Crystal record: Sc2Nb2AuAg (P1)

This crystal was built from Sc2Nb2AuAg (Cm; itself made from Zr2Au by substitution) by rearranging the Sc and Nb atoms into a pattern of space group P1.

Method
Structure relaxed by PBE in our DFT code. Also run on that structure: r2SCAN (VASP). Relaxed separately: the machine-learned potential PET-OMat-S.

Computing times, on virtual CPUs of a shared Intel Xeon (Granite Rapids) server
Method | k-points | One run
PBE (our DFT code) | 6×5×5 | 5.7 min on 2 CPUs
r2SCAN (VASP) | 6×5×5 | not given
PET-OMat-S | n/a | under 1 s on 1 CPU
One run is the wall time to compute the 12-atom cell from scratch, at fixed geometry with those k-points, plus any analysis of its bands, orbitals and charges, which differs between methods.

The density of states is a broadened average over interpolated bands, and can be 20% or more from the value at the Fermi level itself. The k-mesh alone can make changes of about 3% in the density of states, so its trend here is hardly resolved.

Structure
data_Sc2Nb2AuAg
_symmetry_space_group_name_H-M 'P1'
_symmetry_Int_Tables_number 1
_cell_length_a 6.228
_cell_length_b 6.435
_cell_length_c 6.947
_cell_angle_alpha 71.4
_cell_angle_beta 63.41
_cell_angle_gamma 76.2
loop_
_atom_site_label
_atom_site_fract_x
_atom_site_fract_y
_atom_site_fract_z
Sc1 0.1623 0.6846 0.331
Nb1 0.6643 0.6539 0.3299
Sc2 0.9184 0.6838 0.8294
Sc3 0.4155 0.6784 0.8282
Nb2 0.0775 0.3413 0.1652
Nb3 0.581 0.3443 0.181
Sc4 0.8368 0.3139 0.6668
Nb4 0.3423 0.3355 0.6597
Ag1 0.9948 0.015 0.0033
Ag2 0.4949 0.0162 0.007
Au1 0.2547 0.0159 0.4898
Au2 0.7481 0.9781 0.4973

Properties
Formation energy (eV/atom): PBE gives −0.113, PET-OMat-S gives −0.126
Volume per atom (Å³): PBE gives 19.54, PET-OMat-S gives 19.53
Bulk modulus (GPa): PET-OMat-S gives 102
Density of states within 0.4 eV of E_F (states/eV per atom): PBE gives 0.80, r2SCAN gives 0.70

It has no band gap in PBE, and the states at the Fermi level are mainly Nb d and Sc d.

Stability
At 0 K, PET-OMat-S finds no imaginary vibration at the zone centre. In PBE another ordering, of space group P-1, lies 3 meV/atom lower.